Relaxed structures: WMoO6

Biaxial strain was applied to WMoO6 in the (001) plane. Positive strain is tensile. The atoms and the rest of the lattice relaxed, so that the only stress is the imposed one.

WMoO6 (Fm-3m), unstable to distortion according to a learned potential, relaxed in r2SCAN (VASP):
{"group": "Fm-3m", "cell": {"a": 7.601}, "sites": [["Mo", "4b", 0, 0, 0.5], ["O", "24e", 0, 0, 0.2506], ["W", "4a", 0, 0, 0]]}

WMoO6 (Fm-3m), -2.4% biaxial strain in the (001) plane, relaxed in r2SCAN (VASP):
{"group": "I4/mmm", "cell": {"a": 5.246, "c": 7.642}, "sites": [["Mo", "2b", 0, 0, 0.5], ["O", "4e", 0, 0, 0.2472], ["O", "8h", 0.2477, 0.2477, 0.5], ["W", "2a", 0, 0, 0]]}

WMoO6 (Fm-3m), -2.4% biaxial strain in the (001) plane, relaxed in PBEsol (GPAW):
{"group": "I4/mmm", "cell": {"a": 5.235, "c": 7.632}, "sites": [["Mo", "2b", 0, 0, 0.5], ["O", "4e", 0, 0, 0.2458], ["O", "8h", 0.2471, 0.2471, 0.5], ["W", "2a", 0, 0, 0]]}

WMoO6 (Fm-3m), -2.4% biaxial strain in the (001) plane, relaxed in PBE (VASP):
{"group": "I4/mmm", "cell": {"a": 5.277, "c": 7.698}, "sites": [["Mo", "2b", 0, 0, 0.5], ["O", "4e", 0, 0, 0.2456], ["O", "8h", 0.2467, 0.2467, 0.5], ["W", "2a", 0, 0, 0]]}

WMoO6 (Fm-3m), -1.2% biaxial strain in the (001) plane, relaxed in r2SCAN (VASP):
{"group": "I4/mmm", "cell": {"a": 5.31, "c": 7.626}, "sites": [["Mo", "2b", 0, 0, 0.5], ["O", "4e", 0, 0, 0.2473], ["O", "8h", 0.2478, 0.2478, 0.5], ["W", "2a", 0, 0, 0]]}

WMoO6 (Fm-3m), -1.2% biaxial strain in the (001) plane, relaxed in PBEsol (GPAW):
{"group": "I4/mmm", "cell": {"a": 5.3, "c": 7.617}, "sites": [["Mo", "2b", 0, 0, 0.5], ["O", "4e", 0, 0, 0.2459], ["O", "8h", 0.2471, 0.2471, 0.5], ["W", "2a", 0, 0, 0]]}

WMoO6 (Fm-3m), -1.2% biaxial strain in the (001) plane, relaxed in PBE (VASP):
{"group": "I4/mmm", "cell": {"a": 5.342, "c": 7.682}, "sites": [["Mo", "2b", 0, 0, 0.5], ["O", "4e", 0, 0, 0.2457], ["O", "8h", 0.2467, 0.2467, 0.5], ["W", "2a", 0, 0, 0]]}

WMoO6 (Fm-3m), +1.2% biaxial strain in the (001) plane, relaxed in r2SCAN (VASP):
{"group": "I4/mmm", "cell": {"a": 5.439, "c": 7.587}, "sites": [["Mo", "2b", 0, 0, 0.5], ["O", "4e", 0, 0, 0.2545], ["O", "8h", 0.2483, 0.2483, 0], ["W", "2a", 0, 0, 0]]}

WMoO6 (Fm-3m), +1.2% biaxial strain in the (001) plane, relaxed in PBEsol (GPAW):
{"group": "I4/mmm", "cell": {"a": 5.428, "c": 7.574}, "sites": [["Mo", "2b", 0, 0, 0.5], ["O", "4e", 0, 0, 0.2556], ["O", "8h", 0.2477, 0.2477, 0], ["W", "2a", 0, 0, 0]]}

WMoO6 (Fm-3m), +1.2% biaxial strain in the (001) plane, relaxed in PBE (VASP):
{"group": "I4/mmm", "cell": {"a": 5.471, "c": 7.634}, "sites": [["Mo", "2b", 0, 0, 0.5], ["O", "4e", 0, 0, 0.2563], ["O", "8h", 0.2477, 0.2477, 0], ["W", "2a", 0, 0, 0]]}

WMoO6 (Fm-3m), +2.4% biaxial strain in the (001) plane, relaxed in r2SCAN (VASP):
{"group": "I4/mmm", "cell": {"a": 5.504, "c": 7.577}, "sites": [["Mo", "2b", 0, 0, 0.5], ["O", "4e", 0, 0, 0.2554], ["O", "8h", 0.2474, 0.2474, 0], ["W", "2a", 0, 0, 0]]}

WMoO6 (Fm-3m), +2.4% biaxial strain in the (001) plane, relaxed in PBEsol (GPAW):
{"group": "I4/mmm", "cell": {"a": 5.493, "c": 7.563}, "sites": [["Mo", "2b", 0, 0, 0.5], ["O", "4e", 0, 0, 0.2563], ["O", "8h", 0.2469, 0.2469, 0], ["W", "2a", 0, 0, 0]]}

WMoO6 (Fm-3m), +2.4% biaxial strain in the (001) plane, relaxed in PBE (VASP):
{"group": "I4/mmm", "cell": {"a": 5.536, "c": 7.623}, "sites": [["Mo", "2b", 0, 0, 0.5], ["O", "4e", 0, 0, 0.2571], ["O", "8h", 0.2467, 0.2467, 0], ["W", "2a", 0, 0, 0]]}

WMoO6 (Fm-3m), +2.4% biaxial strain in the (001) plane, other dimensions held, relaxed in r2SCAN (VASP):
{"group": "I4/mmm", "cell": {"a": 5.504, "c": 7.601}, "sites": [["Mo", "2b", 0, 0, 0.5], ["O", "4e", 0, 0, 0.2557], ["O", "8h", 0.2473, 0.2473, 0], ["W", "2a", 0, 0, 0]]}

WMoO6 (Fm-3m), +2.4% biaxial strain in the (001) plane, other dimensions held, relaxed in PBEsol (GPAW):
{"group": "I4/mmm", "cell": {"a": 5.493, "c": 7.586}, "sites": [["Mo", "2b", 0, 0, 0.5], ["O", "4e", 0, 0, 0.2565], ["O", "8h", 0.2468, 0.2468, 0], ["W", "2a", 0, 0, 0]]}

WMoO6 (Fm-3m), +2.4% biaxial strain in the (001) plane, other dimensions held, relaxed in PBE (VASP):
{"group": "I4/mmm", "cell": {"a": 5.536, "c": 7.646}, "sites": [["Mo", "2b", 0, 0, 0.5], ["O", "4e", 0, 0, 0.2574], ["O", "8h", 0.2466, 0.2466, 0], ["W", "2a", 0, 0, 0]]}
